Computed properties of NbCrWMoN4 (Pmm2)

NbCrWMoN4 was built from V2WMoN4 (Pmm2; itself made from WN by substitution) by replacing V by Cr, then making a 1 + 1 superlattice of Cr and Nb (010) planes (on the ordered crystal's own axes).

Method
PBEsol: plane-wave DFT (VASP), gave the structure
MACE-MPA-0: machine-learned potential, relaxed for itself
r2SCAN+rVV10: meta-GGA DFT (VASP), at the PBEsol geometry

Computing times, on virtual CPUs of a shared server
Method | k-points | Work | Runs | Total CPU time
PBEsol (VASP) | 10×6×3 to 12×7×6 | 4 cells of 8 to 16 atoms, relaxed | 40 | 25 h
r2SCAN+rVV10 (VASP) | 10×6×3 to 12×7×6 | 4 cells of 8 to 16 atoms, fixed geometry | 13 | 4.7 h
MACE-MPA-0 | n/a | 4 cells of 8 to 16 atoms, relaxed, some with phonons and elastic constants | 260 | 5.1 min
This crystal was computed as one of a series. A total includes any relaxation, mostly from another method's geometry, and further runs for band edges, spin states, other properties or references, whose cells and meshes can differ.

The density of states is a broadened average over interpolated bands, and can be 20% or more from the value at the Fermi level itself. The spins were started parallel, and another order may lie lower.

Structure
Orthorhombic, Pmm2 (No. 25), with a = 2.857 Å, b = 5.549 Å, c = 4.928 Å
N 2h (1/2, 0.255, 0.172), 2g (0, 0.250, 0.660)
Nb 1a (0, 0, 0.997)
Cr 1d (1/2, 1/2, 0.502)
Mo 1b (0, 1/2, 0.001)
W 1c (1/2, 0, 0.502)

Properties
Property | PBEsol | MACE-MPA-0 | r2SCAN+rVV10
Formation energy (eV/atom) | −0.725 | −0.500 | n/a
Spin moment per atom (μB) | 0.22 | n/a | 0.27
Volume per atom (Å³) | 9.77 | 9.84 | n/a
Bulk modulus (GPa) | n/a | 343 | n/a
Density of states within 0.4 eV of E_F (states/eV per atom) | 0.51 | n/a | 0.37

It has no band gap in PBEsol, and the states at the Fermi level are mainly Cr d and Mo d.

Stability
At 0 K, MACE-MPA-0 finds no imaginary vibration in a supercell of 32 atoms.